Relaxed structures: W6Mo

Films of W6Mo with (100) faces were cut to different thicknesses. Each has the bulk's composition, and bare surfaces. The in-plane lattice was held at the bulk's, and all atoms relaxed.

The (100) surface of W6Mo (I4/mmm), 4.7 Å film, relaxed in r2SCAN:
21
Lattice="22.1508 0 0 0 3.167 0 0 0 16.1509" pbc="T T F"
W 8.058 1.584 6.536
W 14.093 1.584 6.536
W 5.2 1.584 6.566
Mo 11.075 1.584 6.558
W 16.951 1.584 6.566
W 1.791 1.584 6.909
W 20.36 1.584 6.909
Mo 0 0 8.075
W 3.662 0 8.075
W 6.618 0 8.075
W 9.601 0 8.075
W 12.55 0 8.075
W 15.532 0 8.075
W 18.489 0 8.075
W 1.791 1.584 9.242
W 20.36 1.584 9.242
W 5.2 1.584 9.585
W 8.058 1.584 9.615
Mo 11.075 1.584 9.593
W 14.093 1.584 9.615
W 16.951 1.584 9.585

The (100) surface of W6Mo (I4/mmm), 4.7 Å film, relaxed in PBEsol:
21
Lattice="22.0501 0 0 0 3.1509 0 0 0 16.1509" pbc="T T F"
W 8.042 1.575 6.543
W 14.008 1.575 6.543
W 5.153 1.575 6.571
Mo 11.025 1.575 6.564
W 16.897 1.575 6.571
W 1.779 1.575 6.905
W 20.271 1.575 6.905
Mo 0 0 8.075
W 3.643 0 8.075
W 6.584 0 8.075
W 9.553 0 8.075
W 12.497 0 8.075
W 15.466 0 8.075
W 18.407 0 8.075
W 1.779 1.575 9.246
W 20.271 1.575 9.246
W 5.153 1.575 9.58
W 8.042 1.575 9.608
Mo 11.025 1.575 9.587
W 14.008 1.575 9.608
W 16.897 1.575 9.58

The (100) surface of W6Mo (I4/mmm), 6.3 Å film, relaxed in r2SCAN:
28
Lattice="22.1508 0 0 0 3.167 0 0 0 17.7264" pbc="T T F"
Mo 11.075 1.584 6.607
W 1.581 1.584 6.691
W 4.722 1.584 6.668
W 7.923 1.584 6.664
W 14.227 1.584 6.664
W 17.429 1.584 6.668
W 20.569 1.584 6.691
Mo 0 0 8.009
W 3.156 0 8.015
W 6.322 0 7.982
W 9.506 0 7.968
W 12.645 0 7.968
W 15.829 0 7.982
W 18.994 0 8.015
W 4.754 1.584 9.744
W 7.919 1.584 9.711
Mo 11.075 1.584 9.717
W 14.232 1.584 9.711
W 17.397 1.584 9.744
W 1.569 1.584 9.759
W 20.581 1.584 9.759
W 9.494 0 11.035
W 12.657 0 11.035
Mo 0 0 11.12
W 3.152 0 11.062
W 6.354 0 11.058
W 15.797 0 11.058
W 18.999 0 11.062

The (100) surface of W6Mo (I4/mmm), 6.3 Å film, relaxed in PBEsol:
28
Lattice="22.0501 0 0 0 3.1509 0 0 0 17.7264" pbc="T T F"
Mo 11.025 1.575 6.606
W 1.55 1.575 6.683
W 4.701 1.575 6.669
W 7.891 1.575 6.66
W 14.159 1.575 6.66
W 17.349 1.575 6.669
W 20.5 1.575 6.683
Mo 0 0 8.032
W 3.14 0 8.025
W 6.295 0 7.999
W 9.464 0 7.983
W 12.587 0 7.983
W 15.755 0 7.999
W 18.91 0 8.025
W 1.561 1.575 9.743
W 4.73 1.575 9.727
W 7.885 1.575 9.701
Mo 11.025 1.575 9.695
W 14.165 1.575 9.701
W 17.32 1.575 9.727
W 20.489 1.575 9.743
W 9.475 0 11.043
W 12.575 0 11.043
Mo 0 0 11.121
W 3.134 0 11.066
W 6.324 0 11.058
W 15.726 0 11.058
W 18.916 0 11.066

The (100) surface of W6Mo (I4/mmm), 7.9 Å film, relaxed in r2SCAN:
35
Lattice="22.1508 0 0 0 3.167 0 0 0 19.3019" pbc="T T F"
W 1.797 1.584 6.606
W 4.519 1.584 6.578
W 7.948 1.584 6.647
Mo 11.075 1.584 6.633
W 14.203 1.584 6.647
W 17.631 1.584 6.578
W 20.353 1.584 6.606
Mo 0 0 8.001
W 6.331 0 8.011
W 15.82 0 8.011
W 3.164 0 8.121
W 9.496 0 8.052
W 12.655 0 8.052
W 18.987 0 8.121
W 1.518 1.584 9.651
W 4.783 1.584 9.651
W 7.884 1.584 9.651
Mo 11.075 1.584 9.651
W 14.267 1.584 9.651
W 17.368 1.584 9.651
W 20.632 1.584 9.651
W 3.164 0 11.181
W 9.496 0 11.25
W 12.655 0 11.25
W 18.987 0 11.181
Mo 0 0 11.301
W 6.331 0 11.291
W 15.82 0 11.291
W 1.797 1.584 12.696
W 4.519 1.584 12.723
W 7.948 1.584 12.655
Mo 11.075 1.584 12.669
W 14.203 1.584 12.655
W 17.631 1.584 12.723
W 20.353 1.584 12.696

The (100) surface of W6Mo (I4/mmm), 7.9 Å film, relaxed in PBEsol (doubtful: this method may have relaxed the cell to another structure than the given one):
35
Lattice="22.0501 0 0 0 3.1509 0 0 0 19.3019" pbc="T T F"
W 4.702 1.575 6.64
W 7.878 1.575 6.649
Mo 11.025 1.575 6.634
W 14.172 1.575 6.649
W 17.348 1.575 6.64
W 1.6 1.575 6.657
W 20.45 1.575 6.657
Mo 0 0 8.044
W 6.304 0 8.05
W 9.461 0 8.048
W 12.589 0 8.048
W 15.746 0 8.05
W 3.15 0 8.062
W 18.9 0 8.062
W 1.561 1.575 9.651
W 4.732 1.575 9.651
W 7.88 1.575 9.651
Mo 11.025 1.575 9.651
W 14.17 1.575 9.651
W 17.318 1.575 9.651
W 20.489 1.575 9.651
W 3.15 0 11.24
W 18.9 0 11.24
Mo 0 0 11.258
W 6.304 0 11.252
W 9.461 0 11.254
W 12.589 0 11.254
W 15.746 0 11.252
W 1.6 1.575 12.645
W 20.45 1.575 12.645
W 4.702 1.575 12.662
W 7.878 1.575 12.653
Mo 11.025 1.575 12.667
W 14.172 1.575 12.653
W 17.348 1.575 12.662
